Relaxed structures: PbHg2STe2

In PbHg2STe2, every Pb atom was replaced by Mg, Zn or Sn. Each began in the structure of PbHg2STe2, and the atoms and the lattice relaxed within its symmetry.

PbHg2STe2 (P3m1), relaxed in PBEsol (VASP):
{"group": "P3m1", "cell": {"a": 4.75, "c": 9.969}, "sites": [["Hg", "1a", 0, 0, 0.3087], ["Hg", "1c", "2/3", "1/3", 0.6812], ["Pb", "1b", "1/3", "2/3", 0.0642], ["S", "1a", 0, 0, 0.0466], ["Te", "1b", "1/3", "2/3", 0.7573], ["Te", "1c", "2/3", "1/3", 0.3921]]}

PbHg2STe2 (P3m1), relaxed in SG4 (VASP):
{"group": "P3m1", "cell": {"a": 4.745, "c": 9.884}, "sites": [["Hg", "1a", 0, 0, 0.3071], ["Hg", "1c", "2/3", "1/3", 0.6832], ["Pb", "1b", "1/3", "2/3", 0.0683], ["S", "1a", 0, 0, 0.0426], ["Te", "1b", "1/3", "2/3", 0.7583], ["Te", "1c", "2/3", "1/3", 0.3905]]}

PbHg2STe2 (P3m1), relaxed in r2SCAN (VASP):
{"group": "P3m1", "cell": {"a": 4.801, "c": 10.15}, "sites": [["Hg", "1a", 0, 0, 0.3107], ["Hg", "1c", "2/3", "1/3", 0.6799], ["Pb", "1b", "1/3", "2/3", 0.0589], ["S", "1a", 0, 0, 0.0516], ["Te", "1b", "1/3", "2/3", 0.7555], ["Te", "1c", "2/3", "1/3", 0.3933]]}

PbHg2STe2 (P3m1), relaxed in vdW-DF-cx (SIESTA):
{"group": "P3m1", "cell": {"a": 4.79, "c": 9.836}, "sites": [["Hg", "1a", 0, 0, 0.3039], ["Hg", "1c", "2/3", "1/3", 0.6886], ["Pb", "1b", "1/3", "2/3", 0.0731], ["S", "1a", 0, 0, 0.035], ["Te", "1b", "1/3", "2/3", 0.7582], ["Te", "1c", "2/3", "1/3", 0.3911]]}

MgHg2STe2 (P3m1), relaxed in PBEsol (VASP):
{"group": "P3m1", "cell": {"a": 4.424, "c": 10.804}, "sites": [["Hg", "1a", 0, 0, 0.308], ["Hg", "1c", "2/3", "1/3", 0.668], ["Mg", "1b", "1/3", "2/3", 0.0278], ["S", "1a", 0, 0, 0.0701], ["Te", "1b", "1/3", "2/3", 0.7673], ["Te", "1c", "2/3", "1/3", 0.4089]]}

MgHg2STe2 (P3m1), relaxed in SG4 (VASP):
{"group": "P3m1", "cell": {"a": 4.417, "c": 10.794}, "sites": [["Hg", "1a", 0, 0, 0.3073], ["Hg", "1c", "2/3", "1/3", 0.6679], ["Mg", "1b", "1/3", "2/3", 0.0283], ["S", "1a", 0, 0, 0.0697], ["Te", "1b", "1/3", "2/3", 0.7679], ["Te", "1c", "2/3", "1/3", 0.4089]]}

MgHg2STe2 (P3m1), relaxed in vdW-DF-cx (SIESTA):
{"group": "P3m1", "cell": {"a": 4.466, "c": 10.858}, "sites": [["Hg", "1a", 0, 0, 0.3067], ["Hg", "1c", "2/3", "1/3", 0.669], ["Mg", "1b", "1/3", "2/3", 0.0292], ["S", "1a", 0, 0, 0.0687], ["Te", "1b", "1/3", "2/3", 0.7678], ["Te", "1c", "2/3", "1/3", 0.4087]]}

ZnHg2STe2 (P3m1), unstable to distortion according to a learned potential, relaxed in PBEsol (VASP):
{"group": "P3m1", "cell": {"a": 4.337, "c": 10.787}, "sites": [["Hg", "1a", 0, 0, 0.3025], ["Hg", "1c", "2/3", "1/3", 0.6687], ["S", "1a", 0, 0, 0.0682], ["Te", "1b", "1/3", "2/3", 0.7773], ["Te", "1c", "2/3", "1/3", 0.4128], ["Zn", "1b", "1/3", "2/3", 0.0206]]}

ZnHg2STe2 (P3m1), unstable to distortion according to a learned potential, relaxed in SG4 (VASP):
{"group": "P3m1", "cell": {"a": 4.329, "c": 10.791}, "sites": [["Hg", "1a", 0, 0, 0.3019], ["Hg", "1c", "2/3", "1/3", 0.6684], ["S", "1a", 0, 0, 0.068], ["Te", "1b", "1/3", "2/3", 0.7778], ["Te", "1c", "2/3", "1/3", 0.4129], ["Zn", "1b", "1/3", "2/3", 0.021]]}

ZnHg2STe2 (P3m1), unstable to distortion according to a learned potential, relaxed in vdW-DF-cx (SIESTA):
{"group": "P3m1", "cell": {"a": 4.374, "c": 10.89}, "sites": [["Hg", "1a", 0, 0, 0.3015], ["Hg", "1c", "2/3", "1/3", 0.6684], ["S", "1a", 0, 0, 0.0677], ["Te", "1b", "1/3", "2/3", 0.7773], ["Te", "1c", "2/3", "1/3", 0.4122], ["Zn", "1b", "1/3", "2/3", 0.0228]]}

SnHg2STe2 (P3m1), relaxed in SG4 (VASP):
{"group": "P3m1", "cell": {"a": 4.693, "c": 9.833}, "sites": [["Hg", "1a", 0, 0, 0.3072], ["Hg", "1c", "2/3", "1/3", 0.6823], ["S", "1a", 0, 0, 0.041], ["Sn", "1b", "1/3", "2/3", 0.0651], ["Te", "1b", "1/3", "2/3", 0.7639], ["Te", "1c", "2/3", "1/3", 0.3905]]}

SnHg2STe2 (P3m1), relaxed in r2SCAN (VASP):
{"group": "P3m1", "cell": {"a": 4.747, "c": 10.07}, "sites": [["Hg", "1a", 0, 0, 0.3099], ["Hg", "1c", "2/3", "1/3", 0.68], ["S", "1a", 0, 0, 0.0475], ["Sn", "1b", "1/3", "2/3", 0.0569], ["Te", "1b", "1/3", "2/3", 0.762], ["Te", "1c", "2/3", "1/3", 0.3936]]}

SnHg2STe2 (P3m1), relaxed in vdW-DF-cx (SIESTA):
{"group": "P3m1", "cell": {"a": 4.743, "c": 9.862}, "sites": [["Hg", "1a", 0, 0, 0.3042], ["Hg", "1c", "2/3", "1/3", 0.6862], ["S", "1a", 0, 0, 0.0365], ["Sn", "1b", "1/3", "2/3", 0.0674], ["Te", "1b", "1/3", "2/3", 0.7628], ["Te", "1c", "2/3", "1/3", 0.3928]]}
